Relaxed structures: Ga2TeSe

Hydrostatic pressure was applied to Ga2TeSe. The atoms and the lattice relaxed at each pressure.

Ga2TeSe (P3m1), at 2 GPa, relaxed in PBE+D3(BJ) (GPAW):
{"group": "P3m1", "cell": {"a": 3.885, "c": 31.419}, "sites": [["Ga", "1a", 0, 0, 0.0379], ["Ga", "1a", 0, 0, 0.4609], ["Ga", "1a", 0, 0, 0.5378], ["Ga", "1a", 0, 0, 0.9608], ["Ga", "1b", "1/3", "2/3", 0.2121], ["Ga", "1b", "1/3", "2/3", 0.2893], ["Ga", "1c", "2/3", "1/3", 0.7118], ["Ga", "1c", "2/3", "1/3", 0.7892], ["Se", "1a", 0, 0, 0.3249], ["Se", "1a", 0, 0, 0.6762], ["Se", "1a", 0, 0, 0.8248], ["Se", "1b", "1/3", "2/3", 0.0736], ["Te", "1a", 0, 0, 0.1691], ["Te", "1b", "1/3", "2/3", 0.9177], ["Te", "1c", "2/3", "1/3", 0.4179], ["Te", "1c", "2/3", "1/3", 0.5809]]}

Ga2TeSe (P3m1), at 4 GPa, relaxed in PBE+D3(BJ) (GPAW):
{"group": "P3m1", "cell": {"a": 3.84, "c": 30.856}, "sites": [["Ga", "1a", 0, 0, 0.0383], ["Ga", "1a", 0, 0, 0.4605], ["Ga", "1a", 0, 0, 0.538], ["Ga", "1a", 0, 0, 0.9604], ["Ga", "1b", "1/3", "2/3", 0.2119], ["Ga", "1b", "1/3", "2/3", 0.2897], ["Ga", "1c", "2/3", "1/3", 0.7115], ["Ga", "1c", "2/3", "1/3", 0.7897], ["Se", "1a", 0, 0, 0.3262], ["Se", "1a", 0, 0, 0.6751], ["Se", "1a", 0, 0, 0.8261], ["Se", "1b", "1/3", "2/3", 0.0749], ["Te", "1a", 0, 0, 0.1678], ["Te", "1b", "1/3", "2/3", 0.9163], ["Te", "1c", "2/3", "1/3", 0.4164], ["Te", "1c", "2/3", "1/3", 0.5822]]}

Ga2TeSe (P3m1), at 6 GPa, relaxed in PBE+D3(BJ) (GPAW):
{"group": "P3m1", "cell": {"a": 3.8, "c": 30.464}, "sites": [["Ga", "1a", 0, 0, 0.0385], ["Ga", "1a", 0, 0, 0.4603], ["Ga", "1a", 0, 0, 0.5382], ["Ga", "1a", 0, 0, 0.9603], ["Ga", "1b", "1/3", "2/3", 0.2117], ["Ga", "1b", "1/3", "2/3", 0.2899], ["Ga", "1c", "2/3", "1/3", 0.7114], ["Ga", "1c", "2/3", "1/3", 0.7899], ["Se", "1a", 0, 0, 0.3271], ["Se", "1a", 0, 0, 0.6742], ["Se", "1a", 0, 0, 0.8271], ["Se", "1b", "1/3", "2/3", 0.0758], ["Te", "1a", 0, 0, 0.1668], ["Te", "1b", "1/3", "2/3", 0.9153], ["Te", "1c", "2/3", "1/3", 0.4153], ["Te", "1c", "2/3", "1/3", 0.5832]]}

Ga2TeSe (P3m1), at 8 GPa, relaxed in PBE+D3(BJ) (GPAW):
{"group": "P3m1", "cell": {"a": 3.764, "c": 30.168}, "sites": [["Ga", "1a", 0, 0, 0.0386], ["Ga", "1a", 0, 0, 0.4602], ["Ga", "1a", 0, 0, 0.5383], ["Ga", "1a", 0, 0, 0.9602], ["Ga", "1b", "1/3", "2/3", 0.2117], ["Ga", "1b", "1/3", "2/3", 0.2901], ["Ga", "1c", "2/3", "1/3", 0.7113], ["Ga", "1c", "2/3", "1/3", 0.7901], ["Se", "1a", 0, 0, 0.3278], ["Se", "1a", 0, 0, 0.6735], ["Se", "1a", 0, 0, 0.8278], ["Se", "1b", "1/3", "2/3", 0.0765], ["Te", "1a", 0, 0, 0.1661], ["Te", "1b", "1/3", "2/3", 0.9145], ["Te", "1c", "2/3", "1/3", 0.4145], ["Te", "1c", "2/3", "1/3", 0.5839]]}
